Trigonal Ge2Bi2Se5 from first principles

Ge2Bi2Se5 was derived from Ge2Bi2Te5 (R3m) by replacing Te by Se.

How was it computed?
r2SCAN+rVV10: meta-GGA DFT (our DFT code), gave the structure
HSE06: hybrid DFT (our DFT code), at the r2SCAN+rVV10 geometry
rVV10: plane-wave DFT (our DFT code), relaxed for itself
HSEsol: hybrid DFT (our DFT code), at the r2SCAN+rVV10 geometry

Computing times, on virtual CPUs of a shared AMD EPYC server
Method | k-points | One run
r2SCAN+rVV10 (our DFT code) | 10×10×10 | 3.3 min on 2 CPUs
rVV10 (our DFT code) | 10×10×10 | 2 min on 2 CPUs
r2SCAN+rVV10 (VASP) | 10×10×10 | not given
r2SCAN-L (VASP) | 10×10×10 | not given
HSE06 (our DFT code) | 6×6×6 | 69 s on 8 CPUs
HSEsol (our DFT code) | 6×6×6 | 68 s on 8 CPUs
One run is the wall time to compute the 9-atom cell from scratch, at fixed geometry with those k-points, plus any analysis of its bands, orbitals and charges, which differs between methods.

Spin-orbit coupling is left out of the properties listed below, though the crystal holds Bi. HSEsol is HSE06's screened hybrid on PBEsol in place of PBE.

Where are the atoms?
Trigonal, R3m (No. 160, hexagonal axes), with a = 4.017 Å, c = 51.430 Å
Ge 3a (0, 0, 0.1916), 3a (0, 0, 0.5926)
Se 3a (0, 0, 0.1095), 3a (0, 0, 0.3019), 3a (0, 0, 0.5007), 3a (0, 0, 0.7052), 3a (0, 0, 0.9013)
Bi 3a (0, 0, 0.0010), 3a (0, 0, 0.4117)

Ge has 6 Se at 2.63 to 3.21 Å; Bi has 6 Se at 2.82 to 3.09 Å.

What is known of its stability?
At 0 K, r2SCAN+rVV10 finds no imaginary vibration at the zone centre.

What does the calculation predict?
Property | Method and value
Band gap (eV) | r2SCAN+rVV10 gives 0.13, HSE06 gives 0.23, HSEsol gives 0.22
Formation energy (eV/atom) | r2SCAN+rVV10 gives −0.287, rVV10 gives −0.297
Volume per atom (Å³) | r2SCAN+rVV10 gives 26.62, rVV10 gives 28.05
Bulk modulus (GPa) | rVV10 gives 35
Shear modulus (GPa) | rVV10 gives 13
Highest TO phonon at Γ (cm⁻¹) | r2SCAN+rVV10 gives 211, rVV10 gives 196